Relaxed structures: WAlO4

In WAlO4, one O atom in 24 (site 3 of 3) was replaced by P, As or Se. All runs used one cell of 36 atoms, in which the atoms and the lattice relaxed.

P substituting for O (site 3 of 3) in WAlO4 (C2/m), 1 in 24, spin-polarized, relaxed in HSE06:
36
Lattice="-4.3934 2.8638 -4.578 4.8186 2.9125 -4.6021 0.166 -5.9127 -4.6815" pbc="T T T"
O -0.788 -1.316 -10.487
O 1.415 -0.055 -10.145
O 1.266 2.893 -10.077
W 0.553 1.445 -9.273
W 0.436 -1.712 -9.246
W 0.034 4.347 -8.93
O -0.675 -3.048 -8.261
O -0.416 -0.061 -8.316
O 3.936 -0.027 -8.265
O 4.099 -2.752 -8.222
O -0.272 2.594 -8.087
O -2.855 -1.54 -7.918
O 1.755 -1.465 -7.859
O -2.952 1.128 -7.876
O 1.902 1.407 -7.896
O 1.707 4.307 -7.758
Al -1.812 -0.191 -7.193
Al -2.161 -3.055 -6.992
Al 2.7 2.888 -7.032
Al 2.713 -2.777 -6.854
Al 2.526 0.002 -6.884
Al -2.563 2.369 -6.646
O -1.142 -4.436 -6.059
O -1.201 -1.592 -6.084
O 3.461 -1.373 -5.966
O -1.275 1.245 -6.047
O 3.448 1.458 -6.019
O 1.255 -2.922 -5.677
O 1.016 -0.083 -5.664
O 1.256 2.862 -5.665
O -3.636 2.829 -5.345
W 0.128 -4.2 -4.693
W 0.129 -1.579 -4.744
W 0.095 1.62 -4.747
O -0.663 -0.007 -3.721
P 2.044 1.258 -3.461

P substituting for O (site 3 of 3) in WAlO4 (C2/m), 1 in 24, spin-polarized, relaxed in PBEsol:
36
Lattice="-4.4075 2.8789 -4.6011 4.7861 2.9326 -4.5763 0.1377 -5.9152 -4.6595" pbc="T T T"
O -0.873 -1.316 -10.471
O 1.356 -0.054 -10.134
O 1.235 2.932 -10.06
W 0.389 -1.708 -9.23
W 0.48 1.427 -9.245
W 0.037 4.331 -8.969
O -0.485 -0.036 -8.287
O -0.727 -3.032 -8.228
O 4.075 -2.772 -8.192
O 3.865 -0.01 -8.215
O -0.351 2.667 -8.06
O -2.909 -1.515 -7.911
O -2.988 1.184 -7.87
O 1.833 1.437 -7.863
O 1.711 -1.454 -7.842
O 1.648 4.365 -7.774
Al -1.905 -0.168 -7.12
Al -2.182 -3.026 -6.983
Al 2.644 2.93 -7.014
Al 2.471 0.006 -6.872
Al 2.684 -2.777 -6.822
Al -2.489 2.448 -6.671
O -1.19 -4.447 -6.055
O -1.249 -1.582 -6.063
O -1.282 1.268 -6.047
O 3.44 1.473 -5.986
O 3.425 -1.359 -5.934
O 1.219 -2.92 -5.678
O 1.221 2.897 -5.705
O 0.997 -0.079 -5.64
O -3.623 2.845 -5.377
W 0.103 -4.217 -4.684
W 0.102 -1.585 -4.712
W 0.083 1.618 -4.716
O -0.715 -0.005 -3.719
P 2.032 1.3 -3.49

P substituting for O (site 3 of 3) in WAlO4 (C2/m), 1 in 24, spin-polarized, relaxed in r2SCAN:
36
Lattice="-4.4076 2.8713 -4.5892 4.8108 2.9266 -4.587 0.1485 -5.9264 -4.6746" pbc="T T T"
O -0.822 -1.314 -10.483
O 1.396 -0.062 -10.146
O 1.248 2.922 -10.075
W 0.529 1.435 -9.266
W 0.416 -1.718 -9.239
W 0.016 4.337 -8.94
O -0.447 -0.059 -8.299
O -0.71 -3.049 -8.247
O 4.09 -2.77 -8.198
O 3.905 -0.022 -8.234
O -0.29 2.646 -8.064
O -2.886 -1.535 -7.918
O 1.743 -1.469 -7.85
O -2.975 1.146 -7.882
O 1.873 1.417 -7.876
O 1.685 4.343 -7.764
Al -1.857 -0.184 -7.169
Al -2.179 -3.052 -6.998
Al 2.672 2.912 -7.027
Al 2.506 -0.001 -6.879
Al 2.707 -2.782 -6.832
Al -2.559 2.384 -6.652
O -1.171 -4.454 -6.062
O -1.229 -1.591 -6.082
O -1.291 1.256 -6.052
O 3.445 1.467 -5.999
O 3.445 -1.367 -5.946
O 1.241 -2.93 -5.681
O 1.009 -0.082 -5.662
O 1.249 2.879 -5.689
O -3.643 2.831 -5.356
W 0.111 -4.219 -4.692
W 0.11 -1.585 -4.737
W 0.089 1.621 -4.739
O -0.701 -0.013 -3.722
P 2.019 1.275 -3.447

As substituting for O (site 3 of 3) in WAlO4 (C2/m), 1 in 24, spin-polarized, relaxed in HSE06:
36
Lattice="-4.4006 2.814 -4.5647 4.8876 2.8703 -4.645 0.1928 -5.9297 -4.7734" pbc="T T T"
O -0.641 -1.349 -10.57
O 1.548 -0.092 -10.255
O 1.323 2.846 -10.104
W 0.709 1.321 -9.396
W 0.541 -1.828 -9.334
W 0.048 4.268 -8.9
O -0.652 -3.136 -8.438
O -0.307 -0.088 -8.425
O 4.166 -2.812 -8.309
O 3.97 -0.081 -8.34
O -0.259 2.565 -8.247
O -2.805 -1.589 -8.013
O 1.824 -1.507 -7.938
O -2.924 1.025 -7.906
O 1.948 1.393 -7.933
O 1.702 4.281 -7.783
Al -1.713 -0.253 -7.329
Al -2.067 -3.069 -7.103
Al 2.788 2.88 -7.069
Al 2.785 -2.787 -6.884
Al 2.57 -0.047 -6.932
Al -2.673 2.166 -6.586
O -1.149 -4.454 -6.194
O -1.156 -1.618 -6.217
O -1.259 1.164 -6.114
O 3.571 -1.392 -6.047
O 3.51 1.399 -5.981
O 1.32 -2.955 -5.771
O 1.072 -0.117 -5.734
O 1.303 2.779 -5.702
O -3.707 2.73 -5.31
W 0.152 -1.69 -4.799
W 0.106 1.526 -4.82
W 0.138 -4.192 -4.748
O -0.683 -0.047 -3.748
As 2.024 1.215 -3.363

As substituting for O (site 3 of 3) in WAlO4 (C2/m), 1 in 24, spin-polarized, relaxed in PBEsol:
36
Lattice="-4.4208 2.8278 -4.5746 4.8746 2.8792 -4.6241 0.1805 -5.9417 -4.7604" pbc="T T T"
O -0.69 -1.345 -10.575
O 1.518 -0.103 -10.24
O 1.284 2.894 -10.083
W 0.666 1.333 -9.377
W 0.51 -1.818 -9.321
W 0.032 4.27 -8.889
O -0.699 -3.121 -8.42
O -0.34 -0.086 -8.407
O 4.142 -2.812 -8.283
O 3.946 -0.073 -8.319
O -0.295 2.562 -8.205
O -2.851 -1.581 -7.998
O 1.801 -1.509 -7.922
O -2.956 1.045 -7.915
O 1.936 1.401 -7.928
O 1.679 4.291 -7.764
Al -1.755 -0.247 -7.308
Al -2.097 -3.073 -7.096
Al 2.764 2.881 -7.045
Al 2.777 -2.793 -6.868
Al 2.56 -0.041 -6.925
Al -2.68 2.188 -6.581
O -1.157 -4.467 -6.18
O -1.182 -1.623 -6.2
O -1.286 1.163 -6.104
O 3.556 -1.386 -6.03
O 3.49 1.404 -5.966
O 1.308 -2.96 -5.75
O 1.057 -0.118 -5.728
O 1.295 2.798 -5.708
O -3.719 2.756 -5.302
W 0.137 -1.663 -4.793
W 0.102 1.541 -4.81
W 0.123 -4.214 -4.742
O -0.689 -0.052 -3.744
As 2.008 1.216 -3.363

As substituting for O (site 3 of 3) in WAlO4 (C2/m), 1 in 24, spin-polarized, relaxed in r2SCAN:
36
Lattice="-4.4154 2.8243 -4.5727 4.8868 2.8822 -4.6357 0.1834 -5.9447 -4.7678" pbc="T T T"
O -0.663 -1.345 -10.576
O 1.539 -0.09 -10.258
O 1.304 2.867 -10.098
W 0.691 1.324 -9.388
W 0.526 -1.833 -9.329
W 0.035 4.282 -8.895
O -0.687 -3.132 -8.432
O -0.329 -0.084 -8.414
O 4.155 -2.811 -8.289
O 3.957 -0.075 -8.322
O -0.272 2.577 -8.228
O -2.829 -1.585 -8.009
O 1.817 -1.512 -7.934
O -2.944 1.039 -7.91
O 1.941 1.398 -7.929
O 1.694 4.299 -7.778
Al -1.74 -0.247 -7.321
Al -2.085 -3.073 -7.106
Al 2.775 2.889 -7.061
Al 2.789 -2.791 -6.873
Al 2.571 -0.042 -6.928
Al -2.679 2.179 -6.587
O -1.161 -4.467 -6.192
O -1.172 -1.619 -6.216
O -1.28 1.17 -6.112
O 3.562 -1.389 -6.036
O 3.502 1.405 -5.976
O 1.322 -2.962 -5.77
O 1.069 -0.117 -5.743
O 1.303 2.793 -5.718
O -3.715 2.741 -5.316
W 0.141 -1.685 -4.8
W 0.108 1.529 -4.816
W 0.128 -4.205 -4.746
O -0.702 -0.052 -3.747
As 2.004 1.221 -3.352

Se substituting for O (site 3 of 3) in WAlO4 (C2/m), 1 in 24, relaxed in HSE06:
36
Lattice="-4.5009 2.8592 -4.6884 4.7309 2.9051 -4.5176 0.0678 -5.8153 -4.6397" pbc="T T T"
O -1.077 -1.324 -10.544
O -1.115 1.503 -10.541
O 1.283 -0.029 -10.218
O 1.122 2.867 -10.108
W 0.264 4.461 -9.204
W 0.298 -1.355 -9.131
W 0.294 1.287 -9.146
O -0.808 -2.935 -8.466
O 3.81 -0.07 -8.296
O -0.872 -0.025 -8.256
O -0.546 2.861 -8.214
O 3.811 -2.863 -8.092
O -3.116 -1.53 -7.946
O 1.576 -1.45 -7.798
O 1.575 1.384 -7.785
O 1.573 4.383 -7.808
Al -2.087 -2.923 -7.065
Al -2.351 -0.104 -7.014
Al 2.604 0.041 -6.862
Al 2.357 2.916 -6.811
Al -1.639 2.946 -6.709
Al 2.521 -2.737 -6.594
O -1.378 1.298 -6.177
O -1.27 -4.445 -6.077
O -1.305 -1.511 -6.113
O 3.375 1.496 -5.897
O 1.049 -0.074 -5.737
O -3.323 2.861 -5.604
O 0.891 2.906 -5.626
O 0.982 -2.919 -5.529
W -0.096 1.224 -4.787
W 0.056 -4.495 -4.668
W 0.035 -1.374 -4.643
O -1.142 -0.072 -3.733
O 1.245 -1.607 -3.32
Se 1.496 1.393 -3.224

Se substituting for O (site 3 of 3) in WAlO4 (C2/m), 1 in 24, relaxed in PBEsol:
36
Lattice="-4.5161 2.8652 -4.7003 4.7317 2.9098 -4.5153 0.0618 -5.8273 -4.6454" pbc="T T T"
O -1.094 -1.326 -10.554
O -1.129 1.512 -10.551
O 1.278 -0.027 -10.228
O 1.11 2.874 -10.117
W 0.272 1.296 -9.156
W 0.246 4.466 -9.213
W 0.282 -1.355 -9.144
O -0.824 -2.941 -8.477
O 3.803 -0.071 -8.299
O -0.889 -0.026 -8.256
O -0.562 2.867 -8.212
O 3.8 -2.869 -8.091
O -3.133 -1.537 -7.961
O 1.569 -1.462 -7.803
O 1.571 1.39 -7.791
O 1.563 4.388 -7.812
Al -2.105 -2.935 -7.076
Al -2.371 -0.102 -7.032
Al 2.591 0.041 -6.871
Al 2.352 2.916 -6.819
Al -1.668 2.943 -6.699
Al 2.523 -2.742 -6.606
O -1.393 1.283 -6.182
O -1.282 -4.452 -6.09
O -1.314 -1.519 -6.12
O 3.371 1.498 -5.895
O 1.045 -0.073 -5.751
O -3.333 2.866 -5.623
O 0.884 2.91 -5.629
O 0.982 -2.927 -5.54
W -0.101 1.239 -4.793
W 0.048 -4.496 -4.676
W 0.025 -1.375 -4.659
O -1.144 -0.069 -3.733
O 1.248 -1.606 -3.32
Se 1.505 1.389 -3.234

Se substituting for O (site 3 of 3) in WAlO4 (C2/m), 1 in 24, relaxed in r2SCAN:
36
Lattice="-4.5119 2.8672 -4.698 4.7342 2.912 -4.5197 0.0651 -5.829 -4.6448" pbc="T T T"
O -1.087 -1.33 -10.559
O -1.126 1.509 -10.556
O 1.283 -0.027 -10.234
O 1.121 2.875 -10.122
W 0.282 1.294 -9.156
W 0.257 4.471 -9.216
W 0.29 -1.356 -9.145
O -0.823 -2.94 -8.473
O 3.806 -0.068 -8.298
O -0.887 -0.026 -8.259
O -0.561 2.868 -8.217
O 3.809 -2.867 -8.089
O -3.124 -1.534 -7.955
O 1.576 -1.456 -7.805
O 1.574 1.389 -7.793
O 1.57 4.392 -7.814
Al -2.099 -2.931 -7.073
Al -2.362 -0.1 -7.029
Al 2.597 0.039 -6.87
Al 2.358 2.919 -6.819
Al -1.666 2.949 -6.711
Al 2.526 -2.745 -6.606
O -1.388 1.298 -6.187
O -1.277 -4.451 -6.087
O -1.311 -1.517 -6.12
O 3.374 1.499 -5.903
O 1.05 -0.073 -5.753
O -3.326 2.868 -5.618
O 0.896 2.914 -5.633
O 0.99 -2.925 -5.537
W -0.1 1.233 -4.794
W 0.052 -4.5 -4.671
W 0.031 -1.375 -4.655
O -1.147 -0.069 -3.732
O 1.248 -1.609 -3.318
Se 1.5 1.395 -3.235
